Relaxed structures: In2Te2BrI

In In2Te2BrI, every Te atom was replaced by S or Se. Each began in the structure of In2Te2BrI, and the atoms and the lattice relaxed within its symmetry.

In2Te2BrI (Cm), relaxed in r2SCAN+D4 (VASP):
{"group": "Cm", "cell": {"a": 15.65, "b": 4.406, "c": 7.442, "beta": 116.39}, "sites": [["Br", "2a", 0.4386, 0.5, 0.6246], ["I", "2a", 0.2065, 0.5, 0.8226], ["In", "2a", 0.003, 0, 0.9993], ["In", "2a", 0.1486, 0.5, 0.4234], ["Te", "2a", 0.2042, 0, 0.2587], ["Te", "2a", 0.4481, 0, 0.1663]]}

In2Te2BrI (Cm), relaxed in SCAN+rVV10 (VASP):
{"group": "Cm", "cell": {"a": 15.481, "b": 4.399, "c": 7.325, "beta": 116.04}, "sites": [["Br", "2a", 0.4402, 0.5, 0.6174], ["I", "2a", 0.2065, 0.5, 0.8299], ["In", "2a", 0.0035, 0, 0.9972], ["In", "2a", 0.1472, 0.5, 0.425], ["Te", "2a", 0.2052, 0, 0.2618], ["Te", "2a", 0.4464, 0, 0.1635]]}

In2S2BrI (Cm), relaxed in rVV10 (our DFT code):
{"group": "Cm", "cell": {"a": 14.027, "b": 4.115, "c": 7.281, "beta": 118.37}, "sites": [["Br", "2a", 0.4308, 0.5, 0.6265], ["I", "2a", 0.2111, 0.5, 0.8153], ["In", "2a", 0.1838, 0.5, 0.4117], ["In", "2a", 0.4692, 0.5, 0.0148], ["S", "2a", 0.1873, 0, 0.2117], ["S", "2a", 0.4669, 0, 0.2148]]}

In2S2BrI (Cm), relaxed in r2SCAN+D3(BJ) (our DFT code):
{"group": "Cm", "cell": {"a": 14.191, "b": 4.081, "c": 7.355, "beta": 120.67}, "sites": [["Br", "2a", 0.4275, 0.5, 0.6336], ["I", "2a", 0.2138, 0.5, 0.8078], ["In", "2a", 0.1857, 0.5, 0.4105], ["In", "2a", 0.4677, 0.5, 0.0164], ["S", "2a", 0.184, 0, 0.2141], ["S", "2a", 0.4704, 0, 0.2122]]}

In2S2BrI (Cm), relaxed in SCAN+rVV10 (VASP):
{"group": "Cm", "cell": {"a": 14.178, "b": 4.064, "c": 7.286, "beta": 119.97}, "sites": [["Br", "2a", 0.4275, 0.5, 0.6304], ["I", "2a", 0.2135, 0.5, 0.8115], ["In", "2a", 0.1829, 0.5, 0.4115], ["In", "2a", 0.4708, 0.5, 0.015], ["S", "2a", 0.1852, 0, 0.2169], ["S", "2a", 0.4692, 0, 0.2095]]}

In2S2BrI (Cm), relaxed in LDA (CP2K):
{"group": "Cm", "cell": {"a": 13.68, "b": 4.021, "c": 7.187, "beta": 119.52}, "sites": [["Br", "2a", 0.071, 0, 0.3712], ["I", "2a", 0.2881, 0, 0.1879], ["In", "2a", 0.034, 0, 0.982], ["In", "2a", 0.3126, 0, 0.5908], ["S", "2a", 0.031, 0.5, 0.7782], ["S", "2a", 0.3143, 0.5, 0.7952]]}

In2Se2BrI (Cm), relaxed in rVV10 (our DFT code) (doubtful: it relaxed to a cell whose proportions differ from the given one's by over 8%):
{"group": "Cm", "cell": {"a": 14.457, "b": 4.234, "c": 7.195, "beta": 114.58}, "sites": [["Br", "2a", 0.4345, 0.5, 0.6126], ["I", "2a", 0.2096, 0.5, 0.8336], ["In", "2a", 0.1567, 0.5, 0.4224], ["In", "2a", 0.4954, 0.5, 0.001], ["Se", "2a", 0.2006, 0, 0.2446], ["Se", "2a", 0.4523, 0, 0.1806]]}

In2Se2BrI (Cm), relaxed in r2SCAN+D3(BJ) (our DFT code):
{"group": "Cm", "cell": {"a": 14.653, "b": 4.163, "c": 7.322, "beta": 117.34}, "sites": [["Br", "2a", 0.4305, 0.5, 0.6279], ["I", "2a", 0.2114, 0.5, 0.8172], ["In", "2a", 0.1646, 0.5, 0.4173], ["In", "2a", 0.4887, 0.5, 0.0077], ["Se", "2a", 0.1957, 0, 0.2345], ["Se", "2a", 0.4582, 0, 0.1903]]}

In2Se2BrI (Cm), relaxed in r2SCAN+D4 (VASP):
{"group": "Cm", "cell": {"a": 14.762, "b": 4.17, "c": 7.326, "beta": 117.18}, "sites": [["Br", "2a", 0.4309, 0.5, 0.6276], ["I", "2a", 0.2113, 0.5, 0.818], ["In", "2a", 0.1623, 0.5, 0.4175], ["In", "2a", 0.4909, 0.5, 0.0072], ["Se", "2a", 0.1955, 0, 0.2375], ["Se", "2a", 0.4582, 0, 0.187]]}

In2Se2BrI (Cm), relaxed in SCAN+rVV10 (VASP):
{"group": "Cm", "cell": {"a": 14.705, "b": 4.148, "c": 7.264, "beta": 116.95}, "sites": [["Br", "2a", 0.4297, 0.5, 0.6243], ["I", "2a", 0.2098, 0.5, 0.8203], ["In", "2a", 0.1625, 0.5, 0.4186], ["In", "2a", 0.4925, 0.5, 0.007], ["Se", "2a", 0.1965, 0, 0.2371], ["Se", "2a", 0.4581, 0, 0.1875]]}

In2Se2BrI (Cm), relaxed in LDA (CP2K) (doubtful: it relaxed to a cell whose proportions differ from the given one's by over 8%):
{"group": "Cm", "cell": {"a": 14.055, "b": 4.134, "c": 7.32, "beta": 119.22}, "sites": [["Br", "2a", 0.4267, 0.5, 0.631], ["I", "2a", 0.2138, 0.5, 0.8104], ["In", "2a", 0.1852, 0.5, 0.4122], ["In", "2a", 0.4687, 0.5, 0.0149], ["Se", "2a", 0.191, 0, 0.2011], ["Se", "2a", 0.4638, 0, 0.2252]]}

In2Se2BrI (Cm), held on the lattice of In2Te2BrI, relaxed in HSE06+D3 (VASP):
{"group": "Cm", "cell": {"a": 16.13, "b": 4.391, "c": 7.538, "beta": 117.4}, "sites": [["Br", "2a", 0.4403, 0.5, 0.6443], ["I", "2a", 0.2123, 0.5, 0.8067], ["In", "2a", 0.0001, 0, 0.0117], ["In", "2a", 0.148, 0.5, 0.4108], ["Se", "2a", 0.1831, 0, 0.2538], ["Se", "2a", 0.4652, 0, 0.1676]]}

In2Se2BrI (Cm), held on the lattice of In2Te2BrI, relaxed in rVV10 (our DFT code):
{"group": "Cm", "cell": {"a": 15.309, "b": 4.501, "c": 7.277, "beta": 115.81}, "sites": [["Br", "2a", 0.434, 0.5, 0.6159], ["I", "2a", 0.2138, 0.5, 0.8341], ["In", "2a", 0.1546, 0.5, 0.4187], ["In", "2a", 0.4957, 0.5, 0.0039], ["Se", "2a", 0.1917, 0, 0.2498], ["Se", "2a", 0.4592, 0, 0.1725]]}

In2Se2BrI (Cm), held on the lattice of In2Te2BrI, relaxed in r2SCAN+D3(BJ) (our DFT code):
{"group": "Cm", "cell": {"a": 15.536, "b": 4.402, "c": 7.395, "beta": 116.12}, "sites": [["Br", "2a", 0.438, 0.5, 0.6363], ["I", "2a", 0.2121, 0.5, 0.8142], ["In", "2a", 0.1506, 0.5, 0.4126], ["In", "2a", 0.4986, 0.5, 0.0098], ["Se", "2a", 0.1874, 0, 0.2517], ["Se", "2a", 0.4623, 0, 0.1703]]}

In2Se2BrI (Cm), held on the lattice of In2Te2BrI, relaxed in SCAN+rVV10 (VASP):
{"group": "Cm", "cell": {"a": 15.484, "b": 4.398, "c": 7.325, "beta": 116.03}, "sites": [["Br", "2a", 0.4397, 0.5, 0.6306], ["I", "2a", 0.2118, 0.5, 0.8203], ["In", "2a", 0.0006, 0, 0.0071], ["In", "2a", 0.148, 0.5, 0.4154], ["Se", "2a", 0.1881, 0, 0.257], ["Se", "2a", 0.461, 0, 0.1644]]}

In2Se2BrI (Cm), held on the lattice of In2Te2BrI, relaxed in LDA (CP2K):
{"group": "Cm", "cell": {"a": 14.946, "b": 4.373, "c": 7.101, "beta": 115.58}, "sites": [["Br", "2a", 0.4322, 0.5, 0.6183], ["I", "2a", 0.2192, 0.5, 0.8328], ["In", "2a", 0.1564, 0.5, 0.4144], ["In", "2a", 0.4919, 0.5, 0.0071], ["Se", "2a", 0.1887, 0, 0.2388], ["Se", "2a", 0.4607, 0, 0.1833]]}
